Relaxed structures: GaAlN2

Films of GaAlN2 with (100) faces were cut to different thicknesses. Each has the bulk's composition, and bare surfaces. Indices refer to the conventional cell of the ordered crystal (Pmn21). On the hexagonal axes of the simpler crystal in which Al and Ga aren't told apart, (100) is of the type {11-20}. The in-plane lattice was held at the bulk's, and all atoms relaxed.

The (100) surface of GaAlN2 (Pmn21), 4.7 Å film, relaxed in PBEsol (VASP):
12
Lattice="5.447 0 0 0 5.0927 0 0 0 16.1464" pbc="T T F"
N 0.4 0.698 6.517
N 2.266 3.194 6.459
Ga 2.077 5.012 6.649
Al 0.616 2.475 6.676
Al 4.982 0.054 8.073
N 3.202 0.644 8.073
Ga 3.197 2.595 8.073
N 5.033 3.232 8.073
Al 0.616 2.475 9.47
Ga 2.077 5.012 9.497
N 0.4 0.698 9.629
N 2.266 3.194 9.688

The (100) surface of GaAlN2 (Pmn21), 6.3 Å film, relaxed in PBEsol (VASP):
16
Lattice="5.447 0 0 0 5.0927 0 0 0 17.7196" pbc="T T F"
N 0.432 0.699 6.538
N 2.269 3.194 6.457
Al 0.637 2.467 6.728
Ga 2.095 5.004 6.698
Al 4.99 0.033 8.019
Ga 3.216 2.574 7.995
N 3.212 0.63 8.072
N 5.044 3.223 8.07
N 0.403 0.677 9.65
N 2.235 3.176 9.648
Ga 2.231 0.028 9.724
Al 0.457 2.579 9.701
Ga 3.352 2.458 11.021
Al 4.81 5.014 10.992
N 5.015 3.245 11.181
N 3.178 0.648 11.262

The (100) surface of GaAlN2 (Pmn21), 7.9 Å film, relaxed in PBEsol (VASP):
20
Lattice="5.447 0 0 0 5.0927 0 0 0 19.2929" pbc="T T F"
N 0.418 0.695 6.539
N 2.257 3.189 6.455
Al 0.622 2.465 6.718
Ga 2.083 5 6.678
Al 4.988 0.033 8.039
Ga 3.195 2.575 8.015
N 3.21 0.629 8.054
N 5.028 3.221 8.069
Ga 2.242 0.02 9.646
N 0.387 0.657 9.646
Al 0.444 2.568 9.646
N 2.246 3.156 9.646
N 3.21 0.629 11.238
N 5.028 3.221 11.224
Al 4.988 0.033 11.253
Ga 3.195 2.575 11.278
Al 0.622 2.465 12.575
Ga 2.083 5 12.615
N 0.418 0.695 12.754
N 2.257 3.189 12.838

The (100) surface of GaAlN2 (Pmn21), 9.4 Å film, relaxed in PBEsol (VASP):
24
Lattice="5.447 0 0 0 5.0927 0 0 0 20.8661" pbc="T T F"
N 0.431 0.694 6.544
N 2.267 3.188 6.452
Al 0.634 2.464 6.723
Ga 2.096 4.999 6.679
Al 4.999 0.03 8.038
Ga 3.21 2.57 8.003
N 3.221 0.626 8.055
N 5.039 3.218 8.072
N 0.405 0.66 9.648
N 2.245 3.158 9.631
Ga 2.255 0.019 9.661
Al 0.45 2.567 9.663
Al 4.997 0.02 11.203
N 3.202 0.611 11.235
Ga 3.192 2.565 11.205
N 5.042 3.206 11.218
N 0.408 0.672 12.794
Al 0.448 2.576 12.828
N 2.226 3.172 12.811
Ga 2.237 0.024 12.863
Al 4.813 5.01 14.143
Ga 3.351 2.452 14.187
N 5.016 3.24 14.323
N 3.18 0.641 14.414
